Relaxed structures: TeO3

In TeO3, one Te atom in 12 was replaced by V, Nb or Ta. All runs used one cell of 48 atoms, in which the atoms and the lattice relaxed.

TeO3 (P6322), relaxed in r2SCAN+D3(BJ)-ATM:
{"group": "P6_322", "cell": {"a": 4.756, "c": 4.444}, "sites": [["O", "6g", 0, 0.3384, 0.5], ["Te", "2d", "1/3", "2/3", 0.75]]}

V substituting for Te in TeO3 (P6322), 1 in 12, spin-polarized, relaxed in r2SCAN:
{"group": "P321", "cell": {"a": 8.26, "c": 8.877}, "sites": [["O", "6g", 0.0938, 0.211, 0.123], ["O", "6g", 0.1085, 0.2199, 0.6256], ["O", "6g", 0.1128, 0.5539, 0.1247], ["O", "6g", 0.1132, 0.553, 0.6252], ["O", "6g", 0.2198, 0.446, 0.3749], ["O", "6g", 0.2216, 0.4467, 0.8755], ["Te", "1b", 0, 0, 0.5], ["Te", "2d", "1/3", "2/3", 0.4997], ["Te", "2d", "1/3", "2/3", 0.9998], ["Te", "6g", 0.0005, 0.3331, 0.7509], ["V", "1a", 0, 0, 0]]}

V substituting for Te in TeO3 (P6322), 1 in 12, spin-polarized, relaxed in PBEsol:
{"group": "P321", "cell": {"a": 8.289, "c": 8.9}, "sites": [["O", "6g", 0.0949, 0.2105, 0.1225], ["O", "6g", 0.1095, 0.8882, 0.6259], ["O", "6g", 0.1112, 0.5555, 0.1247], ["O", "6g", 0.1115, 0.554, 0.6255], ["O", "6g", 0.2217, 0.4444, 0.3749], ["O", "6g", 0.2218, 0.777, 0.8758], ["Te", "1b", 0, 0, 0.5], ["Te", "2d", "1/3", "2/3", 0.5], ["Te", "2d", "1/3", "2/3", 0.9997], ["Te", "6g", 0, 0.3323, 0.2487], ["V", "1a", 0, 0, 0]]}

V substituting for Te in TeO3 (P6322), 1 in 12, spin-polarized, relaxed in r2SCAN+D3(BJ)-ATM:
{"group": "P321", "cell": {"a": 8.237, "c": 8.865}, "sites": [["O", "6g", 0.0947, 0.2115, 0.1229], ["O", "6g", 0.1092, 0.2202, 0.6257], ["O", "6g", 0.1125, 0.5544, 0.1248], ["O", "6g", 0.1128, 0.5533, 0.6253], ["O", "6g", 0.2201, 0.4457, 0.375], ["O", "6g", 0.2219, 0.4462, 0.8755], ["Te", "1b", 0, 0, 0.5], ["Te", "2d", "1/3", "2/3", 0.4998], ["Te", "2d", "1/3", "2/3", 0.9998], ["Te", "6g", 0.0004, 0.333, 0.7509], ["V", "1a", 0, 0, 0]]}

Nb substituting for Te in TeO3 (P6322), 1 in 12, spin-polarized, relaxed in r2SCAN:
{"group": "P321", "cell": {"a": 8.297, "c": 8.945}, "sites": [["Nb", "1a", 0, 0, 0], ["O", "6g", 0.0966, 0.2202, 0.13], ["O", "6g", 0.106, 0.2208, 0.6243], ["O", "6g", 0.1136, 0.557, 0.1256], ["O", "6g", 0.1137, 0.5563, 0.6252], ["O", "6g", 0.2187, 0.4484, 0.3769], ["O", "6g", 0.2188, 0.448, 0.8754], ["Te", "1b", 0, 0, 0.5], ["Te", "2d", "1/3", "2/3", 0.0005], ["Te", "2d", "1/3", "2/3", 0.5006], ["Te", "6g", 0.0001, 0.3371, 0.2512]]}

Nb substituting for Te in TeO3 (P6322), 1 in 12, spin-polarized, relaxed in PBEsol:
{"group": "P321", "cell": {"a": 8.326, "c": 8.968}, "sites": [["Nb", "1a", 0, 0, 0], ["O", "6g", 0.0974, 0.2195, 0.1294], ["O", "6g", 0.1092, 0.2224, 0.6242], ["O", "6g", 0.1119, 0.5573, 0.6253], ["O", "6g", 0.112, 0.5585, 0.1255], ["O", "6g", 0.2204, 0.4463, 0.8755], ["O", "6g", 0.2208, 0.4469, 0.3767], ["Te", "1b", 0, 0, 0.5], ["Te", "2d", "1/3", "2/3", 0.0003], ["Te", "2d", "1/3", "2/3", 0.501], ["Te", "6g", 0.0006, 0.3368, 0.2507]]}

Nb substituting for Te in TeO3 (P6322), 1 in 12, spin-polarized, relaxed in r2SCAN+D3(BJ)-ATM:
{"group": "P321", "cell": {"a": 8.273, "c": 8.933}, "sites": [["Nb", "1a", 0, 0, 0], ["O", "6g", 0.0977, 0.2207, 0.1299], ["O", "6g", 0.1067, 0.2211, 0.6244], ["O", "6g", 0.1132, 0.5574, 0.1257], ["O", "6g", 0.1133, 0.5567, 0.6252], ["O", "6g", 0.2191, 0.448, 0.377], ["O", "6g", 0.2191, 0.4476, 0.8754], ["Te", "1b", 0, 0, 0.5], ["Te", "2d", "1/3", "2/3", 0.0005], ["Te", "2d", "1/3", "2/3", 0.5007], ["Te", "6g", 0.0002, 0.337, 0.2513]]}

Ta substituting for Te in TeO3 (P6322), 1 in 12, spin-polarized, relaxed in r2SCAN:
{"group": "P321", "cell": {"a": 8.295, "c": 8.943}, "sites": [["O", "6g", 0.0971, 0.2204, 0.1299], ["O", "6g", 0.106, 0.2208, 0.6243], ["O", "6g", 0.1136, 0.556, 0.6252], ["O", "6g", 0.1136, 0.557, 0.1256], ["O", "6g", 0.2188, 0.4479, 0.8754], ["O", "6g", 0.2189, 0.4484, 0.3769], ["Ta", "1a", 0, 0, 0], ["Te", "1b", 0, 0, 0.5], ["Te", "2d", "1/3", "2/3", 0.0004], ["Te", "2d", "1/3", "2/3", 0.5008], ["Te", "6g", 0.0004, 0.337, 0.251]]}

Ta substituting for Te in TeO3 (P6322), 1 in 12, spin-polarized, relaxed in PBEsol:
{"group": "P321", "cell": {"a": 8.325, "c": 8.966}, "sites": [["O", "6g", 0.0981, 0.22, 0.1294], ["O", "6g", 0.1092, 0.2225, 0.6241], ["O", "6g", 0.1118, 0.5571, 0.6253], ["O", "6g", 0.112, 0.5585, 0.1255], ["O", "6g", 0.2203, 0.4462, 0.8755], ["O", "6g", 0.221, 0.447, 0.3766], ["Ta", "1a", 0, 0, 0], ["Te", "1b", 0, 0, 0.5], ["Te", "2d", "1/3", "2/3", 0.0002], ["Te", "2d", "1/3", "2/3", 0.5011], ["Te", "6g", 0.0009, 0.3367, 0.2506]]}

Ta substituting for Te in TeO3 (P6322), 1 in 12, spin-polarized, relaxed in r2SCAN+D3(BJ)-ATM:
{"group": "P321", "cell": {"a": 8.272, "c": 8.931}, "sites": [["O", "6g", 0.0982, 0.2209, 0.1298], ["O", "6g", 0.1067, 0.2211, 0.6243], ["O", "6g", 0.1132, 0.5564, 0.6252], ["O", "6g", 0.1133, 0.5573, 0.1257], ["O", "6g", 0.2191, 0.4476, 0.8754], ["O", "6g", 0.2193, 0.448, 0.3769], ["Ta", "1a", 0, 0, 0], ["Te", "1b", 0, 0, 0.5], ["Te", "2d", "1/3", "2/3", 0.0004], ["Te", "2d", "1/3", "2/3", 0.5008], ["Te", "6g", 0.0005, 0.3369, 0.2511]]}
